Relaxed structures: NbWSe4

One point defect at a time was put into NbWSe4: Se vacancy (next to 3 Nb); Nb vacancy; Nb-on-W antisite. The perfect cell has 24 atoms. Its lattice was held, and the atoms relaxed.

A neutral Se vacancy (next to 3 Nb) in NbWSe4 (P-6m2), 24-atom cell, relaxed in r2SCAN+D3(BJ) (VASP):
{"group": "P3m1", "cell": {"a": 6.752, "c": 12.918}, "sites": [["Nb", "1b", "1/3", "2/3", 0.9973], ["Nb", "3d", 0.3681, 0.184, 0.9969], ["Se", "1a", 0, 0, 0.8963], ["Se", "1b", "1/3", "2/3", 0.3733], ["Se", "1b", "1/3", "2/3", 0.6265], ["Se", "3d", 0.0003, 0.5002, 0.8623], ["Se", "3d", 0.0033, 0.5017, 0.1322], ["Se", "3d", 0.3326, 0.1663, 0.6268], ["Se", "3d", 0.3332, 0.1666, 0.3732], ["W", "1a", 0, 0, 0.4999], ["W", "3d", 0.5, 0, 0.5001]]}

A neutral Nb vacancy in NbWSe4 (P-6m2), 24-atom cell, relaxed in r2SCAN+D3(BJ) (VASP):
{"group": "P-6m2", "cell": {"a": 6.752, "c": 12.918}, "sites": [["Nb", "3j", 0.1597, 0.3193, 0], ["Se", "2h", "1/3", "2/3", 0.1266], ["Se", "2i", "2/3", "1/3", 0.3734], ["Se", "6n", 0.1668, 0.3337, 0.3733], ["Se", "6n", 0.328, 0.164, 0.1314], ["W", "1d", "1/3", "2/3", 0.5], ["W", "3k", 0.3332, 0.1666, 0.5]]}

A neutral Nb vacancy in NbWSe4 (P-6m2), 24-atom cell, relaxed in rev-vdW-DF2 (VASP):
{"group": "P-6m2", "cell": {"a": 6.75, "c": 12.937}, "sites": [["Nb", "3j", 0.012, 0.506, 0], ["Se", "2g", 0, 0, 0.3719], ["Se", "2i", "2/3", "1/3", 0.1283], ["Se", "6n", 0.1686, 0.3373, 0.1324], ["Se", "6n", 0.5002, 0.0004, 0.3717], ["W", "1f", "2/3", "1/3", 0.5], ["W", "3k", 0.1668, 0.3336, 0.5]]}

A neutral Nb-on-W antisite in NbWSe4 (P-6m2), 24-atom cell, relaxed in r2SCAN+D3(BJ) (VASP):
{"group": "P-6m2", "cell": {"a": 6.752, "c": 12.918}, "sites": [["Nb", "1b", 0, 0, 0.5], ["Nb", "1c", "1/3", "2/3", 0], ["Nb", "3j", 0.333, 0.1665, 0], ["Se", "2g", 0, 0, 0.1308], ["Se", "2h", "1/3", "2/3", 0.3744], ["Se", "6n", 0.338, 0.169, 0.372], ["Se", "6n", 0.5, 0, 0.1308], ["W", "3k", 0.5012, 0.0025, 0.5]]}

A neutral Nb-on-W antisite in NbWSe4 (P-6m2), 24-atom cell, relaxed in rev-vdW-DF2 (VASP):
{"group": "P-6m2", "cell": {"a": 6.75, "c": 12.937}, "sites": [["Nb", "1b", 0, 0, 0.5], ["Nb", "1c", "1/3", "2/3", 0], ["Nb", "3j", 0.3333, 0.1667, 0], ["Se", "2g", 0, 0, 0.1323], ["Se", "2h", "1/3", "2/3", 0.3728], ["Se", "6n", 0.3376, 0.1688, 0.3704], ["Se", "6n", 0.5, 0, 0.1324], ["W", "3k", 0.5013, 0.0026, 0.5]]}
